Tetragonal ZrTa4C5 from first principles

The starting structure is that of TaC (Fm-3m), with 1/5 of the Ta replaced by Zr in one ordered arrangement.

Structure relaxed by r2SCAN in our DFT code. Relaxed separately: PBEsol (our DFT code) and the machine-learned potential PET-OMAD-S.

Computing times, on virtual CPUs of a shared AMD EPYC server
Method | k-points | One run
r2SCAN (our DFT code) | 9×9×9 | 58 s on 1 CPU
r2SCAN (VASP) | 9×9×9 | not given
PBEsol (our DFT code) | 9×9×9 | 37 s on 1 CPU
r2SCAN+SOC (our DFT code) | 9×9×9 | 2 min on 1 CPU
HSE06 (our DFT code) | 9×9×9 | 46 s on 12 CPUs
PET-OMAD-S | n/a | under 1 s on 1 CPU
One run is the wall time to compute the 10-atom cell from scratch, at fixed geometry with those k-points, plus any analysis of its bands, orbitals and charges, which differs between methods.

The formation energy's elemental references include diamond-cubic C. The density of states is a broadened average over interpolated bands, and can be 20% or more from the value at the Fermi level itself.

The crystal is tetragonal, I4/mmm (No. 139), with a = 3.189 Å, c = 22.503 Å. Its sites are C 2a (0, 0, 0), 4e (0, 0, 0.3974), 4e (0, 0, 0.2004); Zr 2b (0, 0, 1/2); Ta 4e (0, 0, 0.1011), 4e (0, 0, 0.2992).

At 0 K, PBEsol finds no imaginary vibration at the zone centre.

Property | r2SCAN | PBEsol | PET-OMAD-S
Formation energy (eV/atom) | −0.801 | −0.733 | −0.753
Volume per atom (Å³) | 11.44 | 11.24 | 11.23
Bulk modulus (GPa) | n/a | 321 | 287
Density of states at E_F (states/eV per atom) | 0.29 | 0.30 | n/a
Shear modulus (GPa) | n/a | 223 | 157
Debye temperature from elasticity (K) | n/a | 611 | 515
Highest phonon at Γ (cm⁻¹) | n/a | 656 | 651

It has no band gap in r2SCAN, and the states at the Fermi level are mainly Ta d and C p. It has none in HSE06 either.